Computed properties of C4H10F4SnS2 (P21/c)

C4H10F4SnS2 was built from C4H10F4GeS2 (P21/c) by replacing Ge by Sn.

How was it computed?
HSE06+D3: hybrid DFT (VASP), gave the structure
G0W0@r2SCAN: many-body GW (VASP), at the HSE06+D3 geometry

Computing times, on virtual CPUs of a shared AMD EPYC server
Method | k-points | One run
HSE06+D3 (VASP) | 3×2×2 | not given
r2SCAN+D3(BJ) (our DFT code) | 3×2×2 | 1.9 min on 4 CPUs
MGGAC (VASP) | 3×2×2 | not given
r2SCAN+rVV10+SOC (our DFT code) | 3×2×2 | 50 s on 12 CPUs
SCAN0 (VASP) | 2×1×1 | not given
G0W0@r2SCAN (VASP) | 2×1×1 | not given
One run is the wall time to compute the 84-atom cell from scratch, at fixed geometry with those k-points, plus any analysis of its bands, orbitals and charges, which differs between methods. Semilocal runs correct the energies, forces and stresses of HSE06+D3 (VASP) for a coarse k-mesh, and a single run's time leaves them out.

The G0W0@r2SCAN gap is rough, as its basis and k-mesh aren't fully converged. HSE06+D3 (VASP): In tests on layered crystals, this functional mostly had a layer's own lattice within 1%, but put the layers 2 to 3% too far apart. The HSE06+D3 k-mesh is coarse, which can put its gap about 0.05 eV off.

Where are the atoms?
data_C4H10F4SnS2
_symmetry_space_group_name_H-M 'P21/c'
_symmetry_Int_Tables_number 14
_cell_length_a 7.221
_cell_length_b 11.529
_cell_length_c 12.206
_cell_angle_alpha 90
_cell_angle_beta 116.89
_cell_angle_gamma 90
loop_
_atom_site_label
_atom_site_fract_x
_atom_site_fract_y
_atom_site_fract_z
H1 0.3078 0.668 0.141
H2 0.5289 0.1458 0.4303
H3 0.3102 0.5298 0.0782
H4 0.6993 0.4267 0.1609
H5 0.1092 0.9414 0.1866
H6 0.0008 0.0214 0.3436
H7 0.2001 0.1249 0.3902
H8 0.6271 0.1392 0.0174
H9 0.8276 0.0402 0.0326
H10 0.6903 0.0194 0.1211
C1 0.5959 0.105 0.3761
C2 0.2126 0.9901 0.2682
C3 0.0961 0.0719 0.3126
C4 0.7517 0.0835 0.0803
F1 0.06 0.3426 0.4795
F2 0.4287 0.2949 0.0941
F3 0.0369 0.384 0.0562
F4 0.3297 0.3231 0.2947
S1 0.3988 0.0587 0.2298
S2 0.0706 0.6745 0.2988
Sn1 0.2035 0.2476 0.1325

What does the calculation predict?
Band gap (eV): HSE06+D3 gives 5.58, G0W0@r2SCAN gives 7.36
Volume per atom (Å³): HSE06+D3 gives 10.79
Harmonic-mean electron mass (m_e): HSE06+D3 gives 2.634

In HSE06+D3 the gap is nearly direct; the conduction edge is mainly Sn s, S p and F p. Local-orbital LDA in the program CP2K disagrees on the volume per atom, giving 9.64 Å³. rVV10 in our DFT code disagrees on the band gap, giving 3.72 eV.

What is known of its stability?
At 0 K, rVV10 in our DFT code finds a vibration that is very soft or unstable.